Relaxed structures: CsCdF3

In CsCdF3, every Cs atom was replaced by K or Rb. Each began in the structure of CsCdF3, and the atoms and the lattice relaxed within its symmetry.

CsCdF3 (Pm-3m), relaxed in PBE+D4 (VASP):
{"group": "Pm-3m", "cell": {"a": 4.534}, "sites": [["Cd", "1b", 0.5, 0.5, 0.5], ["Cs", "1a", 0, 0, 0], ["F", "3c", 0, 0.5, 0.5]]}

CsCdF3 (Pm-3m), relaxed in PBEsol (CP2K):
{"group": "Pm-3m", "cell": {"a": 4.493}, "sites": [["Cd", "1b", 0.5, 0.5, 0.5], ["Cs", "1a", 0, 0, 0], ["F", "3c", 0, 0.5, 0.5]]}

KCdF3 (Pm-3m), unstable to distortion according to a learned potential, relaxed in PBE+D4 (VASP):
{"group": "Pm-3m", "cell": {"a": 4.448}, "sites": [["Cd", "1b", 0.5, 0.5, 0.5], ["F", "3c", 0, 0.5, 0.5], ["K", "1a", 0, 0, 0]]}

KCdF3 (Pm-3m), unstable to distortion according to a learned potential, relaxed in PBEsol (CP2K):
{"group": "Pm-3m", "cell": {"a": 4.411}, "sites": [["Cd", "1b", 0.5, 0.5, 0.5], ["F", "3c", 0, 0.5, 0.5], ["K", "1a", 0, 0, 0]]}

RbCdF3 (Pm-3m), relaxed in PBE (Quantum ESPRESSO):
{"group": "Pm-3m", "cell": {"a": 4.5}, "sites": [["Cd", "1b", 0.5, 0.5, 0.5], ["F", "3c", 0, 0.5, 0.5], ["Rb", "1a", 0, 0, 0]]}

RbCdF3 (Pm-3m), relaxed in PBE+D4 (VASP):
{"group": "Pm-3m", "cell": {"a": 4.479}, "sites": [["Cd", "1b", 0.5, 0.5, 0.5], ["F", "3c", 0, 0.5, 0.5], ["Rb", "1a", 0, 0, 0]]}

RbCdF3 (Pm-3m), relaxed in SCAN (GPAW):
{"group": "Pm-3m", "cell": {"a": 4.399}, "sites": [["Cd", "1b", 0.5, 0.5, 0.5], ["F", "3c", 0, 0.5, 0.5], ["Rb", "1a", 0, 0, 0]]}

RbCdF3 (Pm-3m), relaxed in PBEsol (CP2K):
{"group": "Pm-3m", "cell": {"a": 4.438}, "sites": [["Cd", "1b", 0.5, 0.5, 0.5], ["F", "3c", 0, 0.5, 0.5], ["Rb", "1a", 0, 0, 0]]}

RbCdF3 (Pm-3m), held on the lattice of CsCdF3, relaxed in PBE (Quantum ESPRESSO):
{"group": "Pm-3m", "cell": {"a": 4.559}, "sites": [["Cd", "1b", 0.5, 0.5, 0.5], ["F", "3c", 0, 0.5, 0.5], ["Rb", "1a", 0, 0, 0]]}

RbCdF3 (Pm-3m), held on the lattice of CsCdF3, relaxed in PBE+D4 (VASP):
{"group": "Pm-3m", "cell": {"a": 4.534}, "sites": [["Cd", "1b", 0.5, 0.5, 0.5], ["F", "3c", 0, 0.5, 0.5], ["Rb", "1a", 0, 0, 0]]}

RbCdF3 (Pm-3m), held on the lattice of CsCdF3, relaxed in SCAN (GPAW):
{"group": "Pm-3m", "cell": {"a": 4.462}, "sites": [["Cd", "1b", 0.5, 0.5, 0.5], ["F", "3c", 0, 0.5, 0.5], ["Rb", "1a", 0, 0, 0]]}

RbCdF3 (Pm-3m), held on the lattice of CsCdF3, relaxed in PBEsol (CP2K):
{"group": "Pm-3m", "cell": {"a": 4.493}, "sites": [["Cd", "1b", 0.5, 0.5, 0.5], ["F", "3c", 0, 0.5, 0.5], ["Rb", "1a", 0, 0, 0]]}
